Crystal record: Ni2CuIn2 (P-3m1)

The starting structure is that of Ni2In3 (P-3m1), with 1/3 of the In replaced by Cu in one ordered arrangement.

The geometry is from r2SCAN (our DFT code, 500 eV cutoff) under symmetry constraints. Single-point runs followed with the hybrid HSE06 (our DFT code). Values from PBEsol (our DFT code) and the machine-learned potential SevenNet-0 follow a separate relaxation.

Computing times, on virtual CPUs of a shared AMD EPYC server
Method | k-points | One run
r2SCAN (our DFT code) | 10×10×7 | 36 s on 1 CPU
r2SCAN (VASP) | 10×10×7 | not given
PBEsol (our DFT code) | 10×10×7 | 29 s on 1 CPU
r2SCAN (our DFT code, second run) | 10×10×7 | 26 s on 1 CPU
HSE06 (our DFT code) | 10×10×7 | 37 s on 8 CPUs
SevenNet-0 | n/a | under 1 s on 1 CPU
One run is the wall time to compute the 5-atom cell from scratch, at fixed geometry with those k-points, plus any analysis of its bands, orbitals and charges, which differs between methods.

The properties listed below are for a state with no moment on Ni. HSE06 tends to make a metal's bands too wide and its moments too large, so a GGA is often nearer to measurement. The density of states is a broadened average over interpolated bands, and can be 20% or more from the value at the Fermi level itself.

{"space_group": "P-3m1 (No. 164)", "abc_angstrom": [4.148, 4.148, 5.288], "angles": [90, 90, 120], "sites": [["Ni", "2d", 0.3333, 0.6667, 0.1407], ["Cu", "1a", 0, 0, 0], ["In", "2d", 0.6667, 0.3333, 0.3385]]}

Property | Method and value
Formation energy (eV/atom) | r2SCAN gives −0.063, PBEsol gives −0.059, SevenNet-0 gives −0.069
Volume per atom (Å³) | r2SCAN gives 15.76, PBEsol gives 15.52, SevenNet-0 gives 16.06
Bulk modulus (GPa) | PBEsol gives 122, SevenNet-0 gives 121
Density of states at E_F (states/eV per atom) | r2SCAN gives 0.56, HSE06 gives 0.42, PBEsol gives 0.58
Highest phonon at Γ (cm⁻¹) | PBEsol gives 229, SevenNet-0 gives 212

It has no band gap in r2SCAN. It has none in HSE06 either.

At 0 K, PBEsol finds no imaginary vibration at the zone centre.